Relaxed structures: BaMg2Au

In BaMg2Au, one Au atom in 8 was replaced by Pd or Cd. All runs used one cell of 32 atoms, in which the atoms and the lattice relaxed.

BaMg2Au (R3m), relaxed in r2SCAN:
{"group": "R3m", "cell": {"a": 4.807, "c": 18.221}, "sites": [["Au", "3a", 0, 0, 0.8131], ["Ba", "3a", 0, 0, 0], ["Mg", "3a", 0, 0, 0.1936], ["Mg", "3a", 0, 0, 0.4759]]}

BaMg2Au (R3m), relaxed in PBEsol:
{"group": "R3m", "cell": {"a": 4.787, "c": 17.563}, "sites": [["Au", "3a", 0, 0, 0.8114], ["Ba", "3a", 0, 0, 0.0003], ["Mg", "3a", 0, 0, 0.197], ["Mg", "3a", 0, 0, 0.4738]]}

BaMg2Au (R3m), relaxed in r2SCAN+D3(BJ)-ATM:
{"group": "R3m", "cell": {"a": 4.788, "c": 18.026}, "sites": [["Au", "3a", 0, 0, 0.1875], ["Ba", "3a", 0, 0, 0.9999], ["Mg", "3a", 0, 0, 0.5245], ["Mg", "3a", 0, 0, 0.8056]]}

BaMg2Au (R3m), relaxed in HSE06:
{"group": "R3m", "cell": {"a": 4.838, "c": 18.161}, "sites": [["Au", "3a", 0, 0, 0.1876], ["Ba", "3a", 0, 0, 0.9999], ["Mg", "3a", 0, 0, 0.5236], ["Mg", "3a", 0, 0, 0.8063]]}

Pd substituting for Au in BaMg2Au (R3m), 1 in 8, relaxed in r2SCAN:
{"group": "R3m", "cell": {"a": 9.617, "c": 36.234}, "sites": [["Au", "3a", 0, 0, 0.4062], ["Au", "9b", 0.0001, 0.5001, 0.4065], ["Au", "9b", 0.1667, 0.3335, 0.2394], ["Ba", "3a", 0, 0, 0.5], ["Ba", "3a", 0, 0, 0.9985], ["Ba", "9b", 0.0011, 0.5005, 0.5004], ["Ba", "9b", 0.1669, 0.3339, 0.333], ["Mg", "3a", 0, 0, 0.0963], ["Mg", "3a", 0, 0, 0.2385], ["Mg", "3a", 0, 0, 0.5963], ["Mg", "3a", 0, 0, 0.7381], ["Mg", "9b", 0, 0.5, 0.7376], ["Mg", "9b", 0.0003, 0.5002, 0.0968], ["Mg", "9b", 0.0026, 0.5013, 0.5968], ["Mg", "9b", 0.1683, 0.3365, 0.5717], ["Pd", "3a", 0, 0, 0.9093]]}

Pd substituting for Au in BaMg2Au (R3m), 1 in 8, relaxed in PBEsol:
{"group": "R3m", "cell": {"a": 9.564, "c": 35.057}, "sites": [["Au", "3a", 0, 0, 0.5947], ["Au", "9b", 0.0003, 0.5001, 0.0947], ["Au", "9b", 0.1667, 0.3335, 0.9277], ["Ba", "3a", 0, 0, 0.0009], ["Ba", "3a", 0, 0, 0.5], ["Ba", "9b", 0.0004, 0.5002, 0], ["Ba", "9b", 0.1672, 0.3344, 0.8329], ["Mg", "3a", 0, 0, 0.2631], ["Mg", "3a", 0, 0, 0.4021], ["Mg", "3a", 0, 0, 0.7625], ["Mg", "3a", 0, 0, 0.9019], ["Mg", "9b", 0, 0.5, 0.2634], ["Mg", "9b", 0.0038, 0.5019, 0.7629], ["Mg", "9b", 0.1668, 0.3336, 0.2349], ["Mg", "9b", 0.1683, 0.3366, 0.7348], ["Pd", "3a", 0, 0, 0.091]]}

Pd substituting for Au in BaMg2Au (R3m), 1 in 8, relaxed in r2SCAN+D3(BJ)-ATM:
{"group": "R3m", "cell": {"a": 9.578, "c": 35.857}, "sites": [["Au", "3a", 0, 0, 0.4059], ["Au", "9b", 0.0001, 0.5, 0.4062], ["Au", "9b", 0.1668, 0.3335, 0.2391], ["Ba", "3a", 0, 0, 0.5], ["Ba", "3a", 0, 0, 0.9988], ["Ba", "9b", 0.0013, 0.5006, 0.5004], ["Ba", "9b", 0.1669, 0.3339, 0.3331], ["Mg", "3a", 0, 0, 0.0968], ["Mg", "3a", 0, 0, 0.2382], ["Mg", "3a", 0, 0, 0.5967], ["Mg", "3a", 0, 0, 0.7379], ["Mg", "9b", 0, 0.5, 0.7375], ["Mg", "9b", 0.0003, 0.5002, 0.0972], ["Mg", "9b", 0.0026, 0.5013, 0.5972], ["Mg", "9b", 0.1683, 0.3366, 0.5715], ["Pd", "3a", 0, 0, 0.9092]]}

Pd substituting for Au in BaMg2Au (R3m), 1 in 8, relaxed in HSE06:
{"group": "R3m", "cell": {"a": 9.673, "c": 36.149}, "sites": [["Au", "3a", 0, 0, 0.4057], ["Au", "9b", 0.0001, 0.5001, 0.4062], ["Au", "9b", 0.1667, 0.3335, 0.2391], ["Ba", "3a", 0, 0, 0.5], ["Ba", "3a", 0, 0, 0.9988], ["Ba", "9b", 0.001, 0.5005, 0.5004], ["Ba", "9b", 0.1669, 0.3337, 0.3331], ["Mg", "3a", 0, 0, 0.0966], ["Mg", "3a", 0, 0, 0.2387], ["Mg", "3a", 0, 0, 0.5964], ["Mg", "3a", 0, 0, 0.7382], ["Mg", "9b", 0.0002, 0.5001, 0.0969], ["Mg", "9b", 0.0032, 0.5016, 0.5969], ["Mg", "9b", 0.1667, 0.3333, 0.0712], ["Mg", "9b", 0.1685, 0.337, 0.5717], ["Pd", "3a", 0, 0, 0.9093]]}

Cd substituting for Au in BaMg2Au (R3m), 1 in 8, relaxed in r2SCAN:
{"group": "R3m", "cell": {"a": 9.674, "c": 36.449}, "sites": [["Au", "3a", 0, 0, 0.5927], ["Au", "9b", 0.0001, 0.5, 0.5938], ["Au", "9b", 0.1669, 0.3339, 0.4261], ["Ba", "3a", 0, 0, 0.4997], ["Ba", "3a", 0, 0, 0.9988], ["Ba", "9b", 0.0005, 0.5002, 0.9999], ["Ba", "9b", 0.0042, 0.5021, 0.5008], ["Cd", "3a", 0, 0, 0.0994], ["Mg", "3a", 0, 0, 0.2618], ["Mg", "3a", 0, 0, 0.402], ["Mg", "3a", 0, 0, 0.7629], ["Mg", "3a", 0, 0, 0.9035], ["Mg", "9b", 0.0001, 0.5, 0.9034], ["Mg", "9b", 0.0002, 0.5001, 0.2615], ["Mg", "9b", 0.0062, 0.5031, 0.4032], ["Mg", "9b", 0.1702, 0.3405, 0.0944]]}

Cd substituting for Au in BaMg2Au (R3m), 1 in 8, relaxed in PBEsol:
{"group": "R3m", "cell": {"a": 9.649, "c": 34.912}, "sites": [["Au", "3a", 0, 0, 0.5936], ["Au", "9b", 0.0002, 0.5001, 0.5948], ["Au", "9b", 0.167, 0.334, 0.4271], ["Ba", "3a", 0, 0, 0.4995], ["Ba", "3a", 0, 0, 0.9992], ["Ba", "9b", 0.0006, 0.5003, 0.9996], ["Ba", "9b", 0.0064, 0.5032, 0.5005], ["Cd", "3a", 0, 0, 0.1011], ["Mg", "3a", 0, 0, 0.2625], ["Mg", "3a", 0, 0, 0.4002], ["Mg", "3a", 0, 0, 0.763], ["Mg", "3a", 0, 0, 0.9023], ["Mg", "9b", 0.0003, 0.5002, 0.9013], ["Mg", "9b", 0.0004, 0.5002, 0.2625], ["Mg", "9b", 0.0056, 0.5028, 0.4014], ["Mg", "9b", 0.1702, 0.3403, 0.0956]]}

Cd substituting for Au in BaMg2Au (R3m), 1 in 8, relaxed in r2SCAN+D3(BJ)-ATM:
{"group": "R3m", "cell": {"a": 9.637, "c": 36.032}, "sites": [["Au", "3a", 0, 0, 0.593], ["Au", "9b", 0, 0.5, 0.5941], ["Au", "9b", 0.1669, 0.3339, 0.4264], ["Ba", "3a", 0, 0, 0.4996], ["Ba", "3a", 0, 0, 0.9989], ["Ba", "9b", 0.0003, 0.5002, 0.9998], ["Ba", "9b", 0.005, 0.5025, 0.5007], ["Cd", "3a", 0, 0, 0.0998], ["Mg", "3a", 0, 0, 0.262], ["Mg", "3a", 0, 0, 0.4016], ["Mg", "3a", 0, 0, 0.7628], ["Mg", "3a", 0, 0, 0.9033], ["Mg", "9b", 0.0001, 0.5001, 0.9029], ["Mg", "9b", 0.0002, 0.5001, 0.2617], ["Mg", "9b", 0.0057, 0.5029, 0.4028], ["Mg", "9b", 0.1701, 0.3403, 0.0947]]}

Cd substituting for Au in BaMg2Au (R3m), 1 in 8, relaxed in HSE06:
{"group": "R3m", "cell": {"a": 9.751, "c": 36.16}, "sites": [["Au", "3a", 0, 0, 0.4069], ["Au", "9b", 0.0006, 0.5003, 0.9068], ["Au", "9b", 0.1667, 0.3334, 0.739], ["Ba", "3a", 0, 0, 0.0012], ["Ba", "3a", 0, 0, 0.5004], ["Ba", "9b", 0.1669, 0.3338, 0.3335], ["Ba", "9b", 0.1691, 0.3383, 0.8326], ["Cd", "3a", 0, 0, 0.8999], ["Mg", "3a", 0, 0, 0.0964], ["Mg", "3a", 0, 0, 0.2376], ["Mg", "3a", 0, 0, 0.598], ["Mg", "3a", 0, 0, 0.7387], ["Mg", "9b", 0.0075, 0.5037, 0.2394], ["Mg", "9b", 0.1667, 0.3335, 0.4301], ["Mg", "9b", 0.1668, 0.3336, 0.0722], ["Mg", "9b", 0.1698, 0.3396, 0.9301]]}
